Cs2Co4SeS3 (Amm2)

This crystal was built from CsCo2Se2 (I4/mmm) by replacing 75% of the Se by S in an ordered pattern.

PBEsol: plane-wave DFT, gave the structure
HSE06: hybrid DFT, relaxed for itself
PET-OMat-S: machine-learned potential, relaxed for itself

Computing times, on virtual CPUs of a shared AMD EPYC server
Method | k-points | One run
PBEsol | 6×6×6 | 2.4 min on 1 CPU
r2SCAN | 6×6×6 | 69 s on 2 CPUs
HSE06 | 6×6×6 | 1.8 min on 16 CPUs
PET-OMat-S | n/a | under 1 s on 1 CPU
PBEsol+DMFT (w2dynamics) | 8×6×8 | not given
One run is the wall time to compute the 10-atom cell from scratch, at fixed geometry with those k-points, plus any analysis of its bands, orbitals and charges, which differs between methods. DMFT's k-points and times are for primitive cells, which can have fewer atoms, and one run covers its bands and all the iterations of its loop.

The formation energy's elemental references include the S8 molecule. HSE06 tends to make a metal's bands too wide and its moments too large, so a GGA is often nearer to measurement. The density of states is a broadened average over interpolated bands, and can be 20% or more from the value at the Fermi level itself. Bulk Cs2Co4SeS3 was computed with parallel spins. At its relaxed geometry under PBEsol, one antiparallel start ends about 25 meV per magnetic atom higher, and no other order was tried.

The crystal is orthorhombic, Amm2 (No. 38), with a = 5.289 Å, b = 5.288 Å, c = 13.793 Å. Its sites are Co 8f (0.246, 0.246, 0.2468); S 2a (0, 0, 0.3305), 2b (1/2, 0, 0.1651), 2a (0, 0, 0.6645); Se 2b (1/2, 0, 0.8442); Cs 2a (0, 0, 0.0044), 2b (1/2, 0, 0.5039).

Property | Method and value
Formation energy (eV/atom) | PBEsol gives −0.670, PET-OMat-S gives −0.589
Spin moment per atom (μB) | PBEsol gives 0.33, HSE06 gives 1.00
Volume per atom (Å³) | PBEsol gives 19.29, PET-OMat-S gives 20.70
Bulk modulus (GPa) | PBEsol gives 54, PET-OMat-S gives 46
Density of states within 0.4 eV of E_F (states/eV per atom) | PBEsol gives 0.80, HSE06 gives 0.15

It has no band gap in PBEsol, and the states at the Fermi level are mainly Co d. It has none in HSE06 either. Dynamical mean-field theory (PBEsol+DMFT in w2dynamics; U = 7.3 eV and J = 0.88 eV on Co d; a static U of 3 eV on S p and 3 eV on Se p) describes the paramagnet at 600 K. Such results depend on U and J, and some true Mott insulators stay metals. The paramagnet is a Fermi liquid. It has a mass enhancement of 1.7 and no large unscreened d moment.

At 0 K, PBEsol finds no imaginary vibration at the zone centre, though r2SCAN in a DFT program finds it unstable, with imaginary vibration at the zone centre (down to 352i cm⁻¹).